Relaxed structures: MgHg4S5

A uniaxial stress strained MgHg4S5 along [110]. Positive strain is tensile. Indices refer to the conventional cell of the ordered crystal (I-4). On the cubic axes of the simpler crystal in which Mg and Hg aren't told apart, [110] is of the type <210>. The atoms and the rest of the lattice relaxed, so that the only stress is the imposed one.

MgHg4S5 (I-4), -3% uniaxial strain along [110], relaxed in r2SCAN (VASP):
{"group": "C2", "cell": {"a": 12.744, "b": 5.983, "c": 9.081, "beta": 133.29}, "sites": [["Hg", "4c", 0.1005, 0.5007, 0.8034], ["Hg", "4c", 0.2014, 0.0045, 0.6001], ["Mg", "2a", 0, 0.0004, 0], ["S", "2b", 0, 0.7473, 0.5], ["S", "4c", 0.0959, 0.2379, 0.2885], ["S", "4c", 0.1935, 0.758, 0.0984]]}

MgHg4S5 (I-4), -3% uniaxial strain along [110], relaxed in PBEsol (VASP):
{"group": "C2", "cell": {"a": 12.661, "b": 5.941, "c": 9.022, "beta": 133.3}, "sites": [["Hg", "4c", 0.1011, 0.5014, 0.8037], ["Hg", "4c", 0.2009, 0.0034, 0.5992], ["Mg", "2a", 0, 0.0008, 0], ["S", "2b", 0, 0.7471, 0.5], ["S", "4c", 0.0964, 0.2403, 0.2905], ["S", "4c", 0.1949, 0.7559, 0.0994]]}

MgHg4S5 (I-4), -1.5% uniaxial strain along [110], relaxed in r2SCAN (VASP):
{"group": "C2", "cell": {"a": 12.941, "b": 5.932, "c": 9.188, "beta": 134.18}, "sites": [["Hg", "4c", 0.1004, 0.4996, 0.8031], ["Hg", "4c", 0.2021, 0.003, 0.6013], ["Mg", "2a", 0, 0.0003, 0], ["S", "2b", 0, 0.7487, 0.5], ["S", "4c", 0.0958, 0.2385, 0.2889], ["S", "4c", 0.1934, 0.7594, 0.098]]}

MgHg4S5 (I-4), -1.5% uniaxial strain along [110], relaxed in PBEsol (VASP):
{"group": "C2", "cell": {"a": 12.857, "b": 5.89, "c": 9.13, "beta": 134.2}, "sites": [["Hg", "4c", 0.1009, 0.5005, 0.8032], ["Hg", "4c", 0.2017, 0.0019, 0.6006], ["Mg", "2a", 0, 0.0005, 0], ["S", "2b", 0, 0.7486, 0.5], ["S", "4c", 0.0963, 0.2407, 0.2909], ["S", "4c", 0.1948, 0.7573, 0.0989]]}

MgHg4S5 (I-4), +1.5% uniaxial strain along [110], relaxed in r2SCAN (VASP):
{"group": "C2", "cell": {"a": 13.103, "b": 5.824, "c": 9.307, "beta": 134.24}, "sites": [["Hg", "4c", 0.0998, 0.4999, 0.8029], ["Hg", "4c", 0.2026, 0.9974, 0.6025], ["Mg", "2a", 0, 0.9995, 0], ["S", "2b", 0, 0.2514, 0.5], ["S", "4c", 0.0961, 0.7624, 0.2896], ["S", "4c", 0.1937, 0.2398, 0.0979]]}

MgHg4S5 (I-4), +1.5% uniaxial strain along [110], relaxed in PBEsol (VASP):
{"group": "C2", "cell": {"a": 13.017, "b": 5.782, "c": 9.245, "beta": 134.24}, "sites": [["Hg", "4c", 0.1, 0.499, 0.8029], ["Hg", "4c", 0.2024, 0.9986, 0.6022], ["Mg", "2a", 0, 0.9993, 0], ["S", "2b", 0, 0.2514, 0.5], ["S", "4c", 0.0967, 0.7604, 0.2918], ["S", "4c", 0.1952, 0.2417, 0.0989]]}

MgHg4S5 (I-4), +3% uniaxial strain along [110], relaxed in r2SCAN (VASP):
{"group": "C2", "cell": {"a": 13.075, "b": 5.766, "c": 9.333, "beta": 133.54}, "sites": [["Hg", "4c", 0.0994, 0.4983, 0.803], ["Hg", "4c", 0.2026, 0.9964, 0.6027], ["Mg", "2a", 0, 0.9989, 0], ["S", "2b", 0, 0.2527, 0.5], ["S", "4c", 0.0963, 0.764, 0.29], ["S", "4c", 0.1939, 0.2405, 0.0981]]}

MgHg4S5 (I-4), +3% uniaxial strain along [110], relaxed in PBEsol (VASP):
{"group": "C2", "cell": {"a": 12.986, "b": 5.726, "c": 9.267, "beta": 133.51}, "sites": [["Hg", "4c", 0.0996, 0.4976, 0.8029], ["Hg", "4c", 0.2025, 0.9977, 0.6026], ["Mg", "2a", 0, 0.9983, 0], ["S", "2b", 0, 0.2526, 0.5], ["S", "4c", 0.097, 0.762, 0.2924], ["S", "4c", 0.1953, 0.2423, 0.099]]}

MgHg4S5 (I-4), +3% uniaxial strain along [110], other dimensions held, relaxed in r2SCAN (VASP):
{"group": "C2", "cell": {"a": 13.138, "b": 5.879, "c": 9.431, "beta": 134.15}, "sites": [["Hg", "4c", 0.1, 0.498, 0.8026], ["Hg", "4c", 0.2024, 0.9956, 0.6018], ["Mg", "2a", 0, 0.9987, 0], ["S", "2b", 0, 0.2528, 0.5], ["S", "4c", 0.096, 0.7635, 0.2897], ["S", "4c", 0.1937, 0.2422, 0.098]]}

MgHg4S5 (I-4), +3% uniaxial strain along [110], other dimensions held, relaxed in PBEsol (VASP):
{"group": "C2", "cell": {"a": 13.053, "b": 5.837, "c": 9.369, "beta": 134.15}, "sites": [["Hg", "4c", 0.1002, 0.4974, 0.8025], ["Hg", "4c", 0.2023, 0.9969, 0.6018], ["Mg", "2a", 0, 0.9981, 0], ["S", "2b", 0, 0.2526, 0.5], ["S", "4c", 0.0968, 0.7613, 0.2923], ["S", "4c", 0.1951, 0.2441, 0.0987]]}
